Relaxed structures: Ga2GeTe

In Ga2GeTe, a fraction x of the Ge atoms was replaced by Si. Every composition used one cell of 8 atoms with 2 of these sites, and the atoms and the lattice relaxed.

Ga2GeTe (I-42d), relaxed in r2SCAN (VASP):
{"group": "I-42d", "cell": {"a": 5.963, "c": 11.938}, "sites": [["Ga", "8d", 0.2054, 0.75, 0.625], ["Ge", "4b", 0, 0, 0.5], ["Te", "4a", 0, 0, 0]]}

Ga2GeTe (I-42d), relaxed in PBEsol (GPAW):
{"group": "I-42d", "cell": {"a": 5.955, "c": 11.942}, "sites": [["Ga", "8d", 0.2081, 0.75, 0.625], ["Ge", "4b", 0, 0, 0.5], ["Te", "4a", 0, 0, 0]]}

Ga2GeTe (I-42d), relaxed in vdW-DF-C09 (SIESTA):
{"group": "I-42d", "cell": {"a": 6.002, "c": 12.05}, "sites": [["Ga", "8d", 0.2061, 0.75, 0.625], ["Ge", "4b", 0, 0, 0.5], ["Te", "4a", 0, 0, 0]]}

Ga4SiGeTe2 (I-4), relaxed in PBEsol (GPAW):
{"group": "I-4", "cell": {"a": 5.929, "c": 11.893}, "sites": [["Ga", "8g", 0.2057, 0.2523, 0.3743], ["Ge", "2b", 0, 0, 0.5], ["Si", "2c", 0, 0.5, 0.25], ["Te", "2a", 0, 0, 0], ["Te", "2d", 0, 0.5, 0.75]]}

Ga4SiGeTe2 (I-4), relaxed in HSE06 (VASP):
{"group": "I-4", "cell": {"a": 5.948, "c": 11.925}, "sites": [["Ga", "8g", 0.2034, 0.2529, 0.374], ["Ge", "2b", 0, 0, 0.5], ["Si", "2c", 0, 0.5, 0.25], ["Te", "2a", 0, 0, 0], ["Te", "2d", 0, 0.5, 0.75]]}

Ga4SiGeTe2 (I-4), relaxed in vdW-DF-C09 (SIESTA):
{"group": "I-4", "cell": {"a": 5.967, "c": 11.974}, "sites": [["Ga", "8g", 0.2033, 0.2529, 0.3741], ["Ge", "2b", 0, 0, 0.5], ["Si", "2c", 0, 0.5, 0.25], ["Te", "2a", 0, 0, 0], ["Te", "2d", 0, 0.5, 0.75]]}

Ga2SiTe (I-42d), relaxed in vdW-DF-C09 (SIESTA):
{"group": "I-42d", "cell": {"a": 5.939, "c": 11.907}, "sites": [["Ga", "8d", 0.2005, 0.75, 0.625], ["Si", "4b", 0, 0, 0.5], ["Te", "4a", 0, 0, 0]]}
